Crystal record: Rh2AlGa (R-3m)

This crystal was modelled from RhAl (Pm-3m) by making a 2 + 2 superlattice of Al and Ga (111) planes.

How was it computed?
r2SCAN: meta-GGA DFT (VASP), gave the structure
PET-MAD-S 1.6: machine-learned potential, relaxed for itself

Computing times, on virtual CPUs of a shared Intel Xeon server
Method | k-points | One run
r2SCAN (VASP) | 11×11×11 | not given
PET-MAD-S 1.6 | n/a | under 1 s on 1 CPU
PBEsol+DMFT (w2dynamics) | 10×10×10 | 13 min on 8 CPUs
One run is the wall time to compute the 8-atom cell from scratch, at fixed geometry with those k-points, plus any analysis of its bands, orbitals and charges, which differs between methods. DMFT's k-points and times are for primitive cells, which can have fewer atoms, and one run covers its bands and all the iterations of its loop.

The density of states is a broadened average over interpolated bands, and can be 20% or more from the value at the Fermi level itself.

Where are the atoms?
The crystal is trigonal (R-3m). Its primitive cell in JSON:
{"lattice_angstrom": [[2.1137, -3.661, 0.0], [-2.1137, -3.661, 0.0], [0.0, 2.4407, -6.9105]], "species": ["Ga", "Ga", "Al", "Al", "Rh", "Rh", "Rh", "Rh"], "fractional": [[0.626, 0.626, 0.878], [0.874, 0.874, 0.622], [0.1242, 0.1242, 0.3726], [0.3758, 0.3758, 0.1274], [0.0005, 0.0005, 0.0014], [0.25, 0.25, 0.75], [0.4995, 0.4995, 0.4986], [0.75, 0.75, 0.25]]}

What does the calculation predict?
Property | Method and value
Formation energy (eV/atom) | r2SCAN gives −0.949, PET-MAD-S 1.6 gives −0.955
Volume per atom (Å³) | r2SCAN gives 13.37, PET-MAD-S 1.6 gives 13.34
Bulk modulus (GPa) | PET-MAD-S 1.6 gives 182
Density of states within 0.4 eV of E_F (states/eV per atom) | r2SCAN gives 0.38

It has no band gap in r2SCAN, and the states at the Fermi level are mainly Rh d. Dynamical mean-field theory (PBEsol+DMFT in w2dynamics; U = 4.5 eV and J = 0.67 eV on Rh d) describes the paramagnet at 600 K. Such results depend on U and J. The paramagnet is a Fermi liquid. It has a mass enhancement of 1.1 and no large unscreened d moment.

What is known of its stability?
At 0 K, PET-MAD-S 1.6 finds no imaginary vibration in a supercell of 32 atoms.